Relaxed structures: CoSi2

Hydrostatic pressure was applied to CoSi2. The atoms and the lattice relaxed at each pressure.

CoSi2 (Fm-3m), at 2 GPa, relaxed in PBEsol (our DFT code):
{"group": "Fm-3m", "cell": {"a": 5.295}, "sites": [["Co", "4a", 0, 0, 0], ["Si", "8c", 0.25, 0.25, 0.25]]}

CoSi2 (Fm-3m), at 2 GPa, relaxed in AM05 (VASP):
{"group": "Fm-3m", "cell": {"a": 5.286}, "sites": [["Co", "4a", 0, 0, 0], ["Si", "8c", 0.25, 0.25, 0.25]]}

CoSi2 (Fm-3m), at 2 GPa, relaxed in PBE (CP2K):
{"group": "Fm-3m", "cell": {"a": 5.339}, "sites": [["Co", "4a", 0, 0, 0], ["Si", "8c", 0.25, 0.25, 0.25]]}

CoSi2 (Fm-3m), at 4 GPa, relaxed in PBEsol (our DFT code):
{"group": "Fm-3m", "cell": {"a": 5.278}, "sites": [["Co", "4a", 0, 0, 0], ["Si", "8c", 0.25, 0.25, 0.25]]}

CoSi2 (Fm-3m), at 4 GPa, relaxed in AM05 (VASP):
{"group": "Fm-3m", "cell": {"a": 5.269}, "sites": [["Co", "4a", 0, 0, 0], ["Si", "8c", 0.25, 0.25, 0.25]]}

CoSi2 (Fm-3m), at 4 GPa, relaxed in PBE (CP2K):
{"group": "Fm-3m", "cell": {"a": 5.321}, "sites": [["Co", "4a", 0, 0, 0], ["Si", "8c", 0.25, 0.25, 0.25]]}

CoSi2 (Fm-3m), at 8 GPa, relaxed in PBEsol (our DFT code):
{"group": "Fm-3m", "cell": {"a": 5.246}, "sites": [["Co", "4a", 0, 0, 0], ["Si", "8c", 0.25, 0.25, 0.25]]}

CoSi2 (Fm-3m), at 8 GPa, relaxed in AM05 (VASP):
{"group": "Fm-3m", "cell": {"a": 5.238}, "sites": [["Co", "4a", 0, 0, 0], ["Si", "8c", 0.25, 0.25, 0.25]]}

CoSi2 (Fm-3m), at 8 GPa, relaxed in r2SCAN (our DFT code):
{"group": "Fm-3m", "cell": {"a": 5.249}, "sites": [["Co", "4a", 0, 0, 0], ["Si", "8c", 0.25, 0.25, 0.25]]}

CoSi2 (Fm-3m), at 8 GPa, relaxed in PBE (CP2K):
{"group": "Fm-3m", "cell": {"a": 5.286}, "sites": [["Co", "4a", 0, 0, 0], ["Si", "8c", 0.25, 0.25, 0.25]]}
